Relaxed structures: RuBi6O12

In RuBi6O12, every Ru atom was replaced by Fe or Os. Each began in the structure of RuBi6O12, and the atoms and the lattice relaxed within its symmetry.

RuBi6O12 (R-3), spin-polarized, relaxed in PBEsol (VASP):
{"group": "R-3", "cell": {"a": 10.155, "c": 9.322}, "sites": [["Bi", "18f", 0.05, 0.7987, 0.6558], ["O", "18f", 0.0408, 0.8301, 0.3924], ["O", "18f", 0.0453, 0.8664, 0.8879], ["Ru", "3a", 0, 0, 0]]}

FeBi6O12 (R-3), spin-polarized, unstable to distortion according to a learned potential, relaxed in PBEsol (VASP):
{"group": "R-3", "cell": {"a": 10.011, "c": 9.298}, "sites": [["Bi", "18f", 0.0533, 0.7974, 0.6591], ["Fe", "3a", 0, 0, 0], ["O", "18f", 0.042, 0.8276, 0.3946], ["O", "18f", 0.0433, 0.8668, 0.89]]}
